Relaxed structures: RuRhPtAl3

Biaxial strain was applied to RuRhPtAl3 in the (001) plane. Positive strain is tensile. Indices refer to the conventional cell of the ordered crystal (Amm2). The atoms and the rest of the lattice relaxed, so that the only stress is the imposed one.

RuRhPtAl3 (Amm2), relaxed in HSE12:
{"group": "Amm2", "cell": {"a": 3.075, "b": 4.158, "c": 12.496}, "sites": [["Al", "2a", 0, 0, 0.0025], ["Al", "2a", 0, 0, 0.3265], ["Al", "2a", 0, 0, 0.6711], ["Pt", "2b", 0.5, 0, 0.498], ["Rh", "2b", 0.5, 0, 0.8373], ["Ru", "2b", 0.5, 0, 0.1646]]}

RuRhPtAl3 (Amm2), relaxed in HSE06:
{"group": "Amm2", "cell": {"a": 3.082, "b": 4.163, "c": 12.514}, "sites": [["Al", "2a", 0, 0, 0.0024], ["Al", "2a", 0, 0, 0.3267], ["Al", "2a", 0, 0, 0.6711], ["Pt", "2b", 0.5, 0, 0.498], ["Rh", "2b", 0.5, 0, 0.8373], ["Ru", "2b", 0.5, 0, 0.1646]]}

RuRhPtAl3 (Amm2), -3% biaxial strain in the (001) plane, relaxed in r2SCAN:
{"group": "Amm2", "cell": {"a": 2.992, "b": 4.053, "c": 12.871}, "sites": [["Al", "2a", 0, 0, 0.003], ["Al", "2a", 0, 0, 0.3259], ["Al", "2a", 0, 0, 0.6713], ["Pt", "2b", 0.5, 0, 0.4977], ["Rh", "2b", 0.5, 0, 0.8376], ["Ru", "2b", 0.5, 0, 0.1645]]}

RuRhPtAl3 (Amm2), -3% biaxial strain in the (001) plane, relaxed in PBEsol:
{"group": "Amm2", "cell": {"a": 2.988, "b": 4.044, "c": 12.85}, "sites": [["Al", "2a", 0, 0, 0.0029], ["Al", "2a", 0, 0, 0.3259], ["Al", "2a", 0, 0, 0.6714], ["Pt", "2b", 0.5, 0, 0.4977], ["Rh", "2b", 0.5, 0, 0.8377], ["Ru", "2b", 0.5, 0, 0.1643]]}

RuRhPtAl3 (Amm2), -3% biaxial strain in the (001) plane, relaxed in HSE12:
{"group": "Amm2", "cell": {"a": 2.982, "b": 4.033, "c": 12.803}, "sites": [["Al", "2a", 0, 0, 0.0037], ["Al", "2a", 0, 0, 0.3253], ["Al", "2a", 0, 0, 0.6713], ["Pt", "2b", 0.5, 0, 0.4975], ["Rh", "2b", 0.5, 0, 0.8376], ["Ru", "2b", 0.5, 0, 0.1646]]}

RuRhPtAl3 (Amm2), -3% biaxial strain in the (001) plane, relaxed in HSE06:
{"group": "Amm2", "cell": {"a": 2.989, "b": 4.038, "c": 12.827}, "sites": [["Al", "2a", 0, 0, 0.0035], ["Al", "2a", 0, 0, 0.3255], ["Al", "2a", 0, 0, 0.6713], ["Pt", "2b", 0.5, 0, 0.4975], ["Rh", "2b", 0.5, 0, 0.8376], ["Ru", "2b", 0.5, 0, 0.1645]]}

RuRhPtAl3 (Amm2), -1.5% biaxial strain in the (001) plane, relaxed in r2SCAN:
{"group": "Amm2", "cell": {"a": 3.038, "b": 4.115, "c": 12.715}, "sites": [["Al", "2a", 0, 0, 0.0025], ["Al", "2a", 0, 0, 0.3266], ["Al", "2a", 0, 0, 0.6711], ["Pt", "2b", 0.5, 0, 0.498], ["Rh", "2b", 0.5, 0, 0.8373], ["Ru", "2b", 0.5, 0, 0.1645]]}

RuRhPtAl3 (Amm2), -1.5% biaxial strain in the (001) plane, relaxed in PBEsol:
{"group": "Amm2", "cell": {"a": 3.034, "b": 4.106, "c": 12.69}, "sites": [["Al", "2a", 0, 0, 0.0024], ["Al", "2a", 0, 0, 0.3266], ["Al", "2a", 0, 0, 0.6712], ["Pt", "2b", 0.5, 0, 0.498], ["Rh", "2b", 0.5, 0, 0.8375], ["Ru", "2b", 0.5, 0, 0.1644]]}

RuRhPtAl3 (Amm2), -1.5% biaxial strain in the (001) plane, relaxed in HSE12:
{"group": "Amm2", "cell": {"a": 3.028, "b": 4.096, "c": 12.643}, "sites": [["Al", "2a", 0, 0, 0.003], ["Al", "2a", 0, 0, 0.326], ["Al", "2a", 0, 0, 0.6712], ["Pt", "2b", 0.5, 0, 0.4978], ["Rh", "2b", 0.5, 0, 0.8374], ["Ru", "2b", 0.5, 0, 0.1646]]}

RuRhPtAl3 (Amm2), -1.5% biaxial strain in the (001) plane, relaxed in HSE06:
{"group": "Amm2", "cell": {"a": 3.035, "b": 4.101, "c": 12.664}, "sites": [["Al", "2a", 0, 0, 0.0028], ["Al", "2a", 0, 0, 0.3262], ["Al", "2a", 0, 0, 0.6712], ["Pt", "2b", 0.5, 0, 0.4978], ["Rh", "2b", 0.5, 0, 0.8374], ["Ru", "2b", 0.5, 0, 0.1646]]}

RuRhPtAl3 (Amm2), +1.5% biaxial strain in the (001) plane, relaxed in r2SCAN:
{"group": "Amm2", "cell": {"a": 3.131, "b": 4.241, "c": 12.412}, "sites": [["Al", "2a", 0, 0, 0.0016], ["Al", "2a", 0, 0, 0.3277], ["Al", "2a", 0, 0, 0.6708], ["Pt", "2b", 0.5, 0, 0.4983], ["Rh", "2b", 0.5, 0, 0.837], ["Ru", "2b", 0.5, 0, 0.1646]]}

RuRhPtAl3 (Amm2), +1.5% biaxial strain in the (001) plane, relaxed in PBEsol:
{"group": "Amm2", "cell": {"a": 3.127, "b": 4.231, "c": 12.38}, "sites": [["Al", "2a", 0, 0, 0.0016], ["Al", "2a", 0, 0, 0.3277], ["Al", "2a", 0, 0, 0.6708], ["Pt", "2b", 0.5, 0, 0.4983], ["Rh", "2b", 0.5, 0, 0.8371], ["Ru", "2b", 0.5, 0, 0.1645]]}

RuRhPtAl3 (Amm2), +1.5% biaxial strain in the (001) plane, relaxed in HSE12:
{"group": "Amm2", "cell": {"a": 3.12, "b": 4.22, "c": 12.36}, "sites": [["Al", "2a", 0, 0, 0.0021], ["Al", "2a", 0, 0, 0.3269], ["Al", "2a", 0, 0, 0.671], ["Pt", "2b", 0.5, 0, 0.4981], ["Rh", "2b", 0.5, 0, 0.8372], ["Ru", "2b", 0.5, 0, 0.1646]]}

RuRhPtAl3 (Amm2), +1.5% biaxial strain in the (001) plane, relaxed in HSE06:
{"group": "Amm2", "cell": {"a": 3.128, "b": 4.226, "c": 12.375}, "sites": [["Al", "2a", 0, 0, 0.002], ["Al", "2a", 0, 0, 0.3271], ["Al", "2a", 0, 0, 0.671], ["Pt", "2b", 0.5, 0, 0.4982], ["Rh", "2b", 0.5, 0, 0.8372], ["Ru", "2b", 0.5, 0, 0.1645]]}

RuRhPtAl3 (Amm2), +3% biaxial strain in the (001) plane, relaxed in r2SCAN:
{"group": "Amm2", "cell": {"a": 3.177, "b": 4.303, "c": 12.263}, "sites": [["Al", "2a", 0, 0, 0.0013], ["Al", "2a", 0, 0, 0.3282], ["Al", "2a", 0, 0, 0.6706], ["Pt", "2b", 0.5, 0, 0.4984], ["Rh", "2b", 0.5, 0, 0.8369], ["Ru", "2b", 0.5, 0, 0.1646]]}

RuRhPtAl3 (Amm2), +3% biaxial strain in the (001) plane, relaxed in PBEsol:
{"group": "Amm2", "cell": {"a": 3.173, "b": 4.294, "c": 12.228}, "sites": [["Al", "2a", 0, 0, 0.0012], ["Al", "2a", 0, 0, 0.3282], ["Al", "2a", 0, 0, 0.6706], ["Pt", "2b", 0.5, 0, 0.4985], ["Rh", "2b", 0.5, 0, 0.837], ["Ru", "2b", 0.5, 0, 0.1645]]}

RuRhPtAl3 (Amm2), +3% biaxial strain in the (001) plane, relaxed in HSE12:
{"group": "Amm2", "cell": {"a": 3.166, "b": 4.283, "c": 12.223}, "sites": [["Al", "2a", 0, 0, 0.0017], ["Al", "2a", 0, 0, 0.3272], ["Al", "2a", 0, 0, 0.6711], ["Pt", "2b", 0.5, 0, 0.4983], ["Rh", "2b", 0.5, 0, 0.8372], ["Ru", "2b", 0.5, 0, 0.1645]]}

RuRhPtAl3 (Amm2), +3% biaxial strain in the (001) plane, relaxed in HSE06:
{"group": "Amm2", "cell": {"a": 3.174, "b": 4.288, "c": 12.236}, "sites": [["Al", "2a", 0, 0, 0.0016], ["Al", "2a", 0, 0, 0.3274], ["Al", "2a", 0, 0, 0.671], ["Pt", "2b", 0.5, 0, 0.4983], ["Rh", "2b", 0.5, 0, 0.8372], ["Ru", "2b", 0.5, 0, 0.1645]]}

RuRhPtAl3 (Amm2), +3% biaxial strain in the (001) plane, other dimensions held, relaxed in r2SCAN:
{"group": "Amm2", "cell": {"a": 3.177, "b": 4.303, "c": 12.562}, "sites": [["Al", "2a", 0, 0, 0.0017], ["Al", "2a", 0, 0, 0.3276], ["Al", "2a", 0, 0, 0.6708], ["Pt", "2b", 0.5, 0, 0.4983], ["Rh", "2b", 0.5, 0, 0.8372], ["Ru", "2b", 0.5, 0, 0.1644]]}

RuRhPtAl3 (Amm2), +3% biaxial strain in the (001) plane, other dimensions held, relaxed in PBEsol:
{"group": "Amm2", "cell": {"a": 3.173, "b": 4.294, "c": 12.535}, "sites": [["Al", "2a", 0, 0, 0.0016], ["Al", "2a", 0, 0, 0.3276], ["Al", "2a", 0, 0, 0.6708], ["Pt", "2b", 0.5, 0, 0.4983], ["Rh", "2b", 0.5, 0, 0.8373], ["Ru", "2b", 0.5, 0, 0.1644]]}

RuRhPtAl3 (Amm2), +3% biaxial strain in the (001) plane, other dimensions held, relaxed in HSE12:
{"group": "Amm2", "cell": {"a": 3.166, "b": 4.283, "c": 12.498}, "sites": [["Al", "2a", 0, 0, 0.0022], ["Al", "2a", 0, 0, 0.3267], ["Al", "2a", 0, 0, 0.6712], ["Pt", "2b", 0.5, 0, 0.4981], ["Rh", "2b", 0.5, 0, 0.8374], ["Ru", "2b", 0.5, 0, 0.1644]]}

RuRhPtAl3 (Amm2), +3% biaxial strain in the (001) plane, other dimensions held, relaxed in HSE06:
{"group": "Amm2", "cell": {"a": 3.174, "b": 4.288, "c": 12.516}, "sites": [["Al", "2a", 0, 0, 0.002], ["Al", "2a", 0, 0, 0.3269], ["Al", "2a", 0, 0, 0.6711], ["Pt", "2b", 0.5, 0, 0.4981], ["Rh", "2b", 0.5, 0, 0.8374], ["Ru", "2b", 0.5, 0, 0.1644]]}
